Relaxed structures: CrMoO6

Hydrostatic pressure was applied to CrMoO6. The atoms and the lattice relaxed at each pressure.

CrMoO6 (P4/mmm), unstable to distortion according to a learned potential, relaxed in LDA (CP2K):
{"group": "P4/mmm", "cell": {"a": 3.691, "c": 7.316}, "sites": [["Cr", "1a", 0, 0, 0], ["Mo", "1b", 0, 0, 0.5], ["O", "2e", 0, 0.5, 0.5], ["O", "2f", 0, 0.5, 0], ["O", "2g", 0, 0, 0.2415]]}

CrMoO6 (P4/mmm), at 2.5 GPa, relaxed in r2SCAN (VASP):
{"group": "P4/mmm", "cell": {"a": 3.702, "c": 7.344}, "sites": [["Cr", "1a", 0, 0, 0], ["Mo", "1b", 0, 0, 0.5], ["O", "2e", 0, 0.5, 0.5], ["O", "2f", 0, 0.5, 0], ["O", "2g", 0, 0, 0.2431]]}

CrMoO6 (P4/mmm), at 2.5 GPa, relaxed in PBEsol (VASP):
{"group": "P4/mmm", "cell": {"a": 3.693, "c": 7.326}, "sites": [["Cr", "1a", 0, 0, 0], ["Mo", "1b", 0, 0, 0.5], ["O", "2e", 0, 0.5, 0.5], ["O", "2f", 0, 0.5, 0], ["O", "2g", 0, 0, 0.2425]]}

CrMoO6 (P4/mmm), at 2.5 GPa, relaxed in LDA (CP2K):
{"group": "P4/mmm", "cell": {"a": 3.678, "c": 7.291}, "sites": [["Cr", "1a", 0, 0, 0], ["Mo", "1b", 0, 0, 0.5], ["O", "2e", 0, 0.5, 0.5], ["O", "2f", 0, 0.5, 0], ["O", "2g", 0, 0, 0.2414]]}

CrMoO6 (P4/mmm), at 5 GPa, relaxed in r2SCAN (VASP):
{"group": "P4/mmm", "cell": {"a": 3.689, "c": 7.318}, "sites": [["Cr", "1a", 0, 0, 0], ["Mo", "1b", 0, 0, 0.5], ["O", "2e", 0, 0.5, 0.5], ["O", "2f", 0, 0.5, 0], ["O", "2g", 0, 0, 0.243]]}

CrMoO6 (P4/mmm), at 5 GPa, relaxed in PBEsol (VASP):
{"group": "P4/mmm", "cell": {"a": 3.68, "c": 7.299}, "sites": [["Cr", "1a", 0, 0, 0], ["Mo", "1b", 0, 0, 0.5], ["O", "2e", 0, 0.5, 0.5], ["O", "2f", 0, 0.5, 0], ["O", "2g", 0, 0, 0.2424]]}

CrMoO6 (P4/mmm), at 5 GPa, relaxed in LDA (CP2K):
{"group": "P4/mmm", "cell": {"a": 3.666, "c": 7.267}, "sites": [["Cr", "1a", 0, 0, 0], ["Mo", "1b", 0, 0, 0.5], ["O", "2e", 0, 0.5, 0.5], ["O", "2f", 0, 0.5, 0], ["O", "2g", 0, 0, 0.2414]]}

CrMoO6 (P4/mmm), at 7.5 GPa, relaxed in r2SCAN (VASP):
{"group": "P4/mmm", "cell": {"a": 3.676, "c": 7.293}, "sites": [["Cr", "1a", 0, 0, 0], ["Mo", "1b", 0, 0, 0.5], ["O", "2e", 0, 0.5, 0.5], ["O", "2f", 0, 0.5, 0], ["O", "2g", 0, 0, 0.2429]]}

CrMoO6 (P4/mmm), at 7.5 GPa, relaxed in LDA (CP2K):
{"group": "P4/mmm", "cell": {"a": 3.654, "c": 7.244}, "sites": [["Cr", "1a", 0, 0, 0], ["Mo", "1b", 0, 0, 0.5], ["O", "2e", 0, 0.5, 0.5], ["O", "2f", 0, 0.5, 0], ["O", "2g", 0, 0, 0.2413]]}
